Relaxed structures: SiC

In strained SiC, one Si atom in 16 (next to 4 C) was replaced by Li, V or Ga. All runs used one cell of 32 atoms, in which the atoms and the lattice normal to the strained plane relaxed.

SiC (Amm2), under +3% of biaxial strain in the (001) plane (on the ordered crystal's own axes), relaxed in PBEsol (GPAW):
{"group": "Amm2", "cell": {"a": 3.18, "b": 6.475, "c": 8.805}, "sites": [["C", "2a", 0, 0, 0.8778], ["C", "2b", 0.5, 0, 0.5173], ["C", "4e", 0.5, 0.218, 0.6162], ["Si", "2a", 0, 0, 0.3954], ["Si", "2b", 0.5, 0, 0.999], ["Si", "4d", 0, 0.2232, 0.7391]]}

Li substituting for Si (next to 4 C) in SiC (Amm2), under +3% of biaxial strain in the (001) plane (on the ordered crystal's own axes), 1 in 16, relaxed in PBEsol (GPAW):
{"group": "Imm2", "cell": {"a": 6.475, "b": 12.718, "c": 8.928}, "sites": [["C", "2a", 0, 0, 0.4998], ["C", "2b", 0, 0.5, 0.5143], ["C", "4c", 0.1231, 0, 0.6459], ["C", "4c", 0.2163, 0.5, 0.6137], ["C", "4d", 0, 0.1277, 0.8901], ["C", "4d", 0, 0.2503, 0.5135], ["C", "4d", 0, 0.3659, 0.8687], ["C", "8e", 0.2157, 0.2482, 0.6121], ["Li", "2b", 0, 0.5, 0.007], ["Si", "2a", 0, 0, 0.0025], ["Si", "4d", 0, 0.1271, 0.3876], ["Si", "4d", 0, 0.2546, 0.9995], ["Si", "4d", 0, 0.3769, 0.3893], ["Si", "8e", 0.2101, 0.128, 0.7423], ["Si", "8e", 0.2167, 0.3741, 0.7355]]}

V substituting for Si (next to 4 C) in SiC (Amm2), under +3% of biaxial strain in the (001) plane (on the ordered crystal's own axes), 1 in 16, spin-polarized, relaxed in PBEsol (GPAW):
{"group": "Imm2", "cell": {"a": 6.475, "b": 12.718, "c": 8.804}, "sites": [["C", "2a", 0, 0, 0.5191], ["C", "2b", 0, 0.5, 0.5159], ["C", "4c", 0.2085, 0, 0.6156], ["C", "4c", 0.216, 0.5, 0.6152], ["C", "4d", 0, 0.1246, 0.8787], ["C", "4d", 0, 0.2503, 0.5164], ["C", "4d", 0, 0.3722, 0.8795], ["C", "8e", 0.2168, 0.2503, 0.6157], ["Si", "2a", 0, 0, 0.9988], ["Si", "4d", 0, 0.1247, 0.3947], ["Si", "4d", 0, 0.2487, 0.0001], ["Si", "4d", 0, 0.3752, 0.3936], ["Si", "8e", 0.2212, 0.3755, 0.739], ["Si", "8e", 0.2223, 0.1246, 0.7379], ["V", "2b", 0, 0.5, 0.0082]]}

Ga substituting for Si (next to 4 C) in SiC (Amm2), under +3% of biaxial strain in the (001) plane (on the ordered crystal's own axes), 1 in 16, relaxed in PBEsol (GPAW):
{"group": "Imm2", "cell": {"a": 6.475, "b": 12.718, "c": 8.879}, "sites": [["C", "2a", 0, 0, 0.5221], ["C", "2b", 0, 0.5, 0.5176], ["C", "4c", 0.2065, 0, 0.6215], ["C", "4c", 0.218, 0.5, 0.6162], ["C", "4d", 0, 0.1252, 0.8818], ["C", "4d", 0, 0.2498, 0.5171], ["C", "4d", 0, 0.368, 0.8706], ["C", "8e", 0.2196, 0.2487, 0.6147], ["Ga", "2b", 0, 0.5, 0.0041], ["Si", "2a", 0, 0, 0.9995], ["Si", "4d", 0, 0.124, 0.3963], ["Si", "4d", 0, 0.2508, 0.9972], ["Si", "4d", 0, 0.3751, 0.3953], ["Si", "8e", 0.2201, 0.1242, 0.7391], ["Si", "8e", 0.2221, 0.3737, 0.7373]]}
